Computed properties of HfMo3O8 (Immm)

This crystal was modelled from HfNb3O8 (Immm; itself made from NbO2 by substitution) by replacing Nb by Mo.

Quantum ESPRESSO relaxed the cell in PBE, with GBRV 1.5 ultrasoft PBE pseudopotentials, cutoffs of 50 Ry for the orbitals and 400 Ry for the density, and Gaussian smearing of 0.1 eV. That geometry also served for BLYP (VASP). A copy was also relaxed with the machine-learned potential SevenNet-l3i5.

Computing times, on virtual CPUs of a shared server
Method | k-points | One run
PBE (Quantum ESPRESSO) | 7×7×7 | 3.9 min on 16 CPUs
BLYP (VASP) | 7×7×7 | not given
SevenNet-l3i5 | n/a | 1.3 s on 1 CPU
One run is the wall time to compute the 12-atom cell from scratch, at fixed geometry with those k-points, plus any analysis of its bands, orbitals and charges, which differs between methods.

The density of states is a broadened average over interpolated bands, and can be 20% or more from the value at the Fermi level itself. PBE often misses the gap of magnetic compounds like this one. Bulk HfMo3O8 was computed with parallel spins. At its relaxed geometry under PBE, the lower of two antiparallel starts ends about 25 meV per magnetic atom higher, and no other order was tried.

The crystal is orthorhombic (Immm). Its primitive cell in fractional coordinates:
a, b, c = 5.707, 5.707, 5.707 Å; α, β, γ = 112.38°, 108.08°, 107.99°
O 0.6963 0 0.6963
O 0.7998 0.0453 0.2455
O 0.3037 0 0.3037
O 0.2002 0.4456 0.2455
O 0.6899 0.5 0.1899
O 0.7998 0.5544 0.7545
O 0.3101 0.5 0.8101
O 0.2002 0.9547 0.7545
Mo 0.5 0.7507 0.2507
Mo 0 0 0
Mo 0.5 0.2493 0.7493
Hf 0 0.5 0.5

At 0 K, SevenNet-l3i5 finds it unstable, with imaginary vibration at the zone centre (down to 112i cm⁻¹).

Property | Method and value
Formation energy (eV/atom) | PBE gives −2.159
Spin moment per atom (μB) | PBE gives 0.50, BLYP gives 0.48
Volume per atom (Å³) | PBE gives 11.90, SevenNet-l3i5 gives 12.34
Density of states within 0.4 eV of E_F (states/eV per atom) | PBE gives 0.40, BLYP gives 0.47

It has no band gap in PBE, and the states at the Fermi level are mainly Mo d. Local-orbital PBE in the program CP2K has no result, as it failed a test of convergence.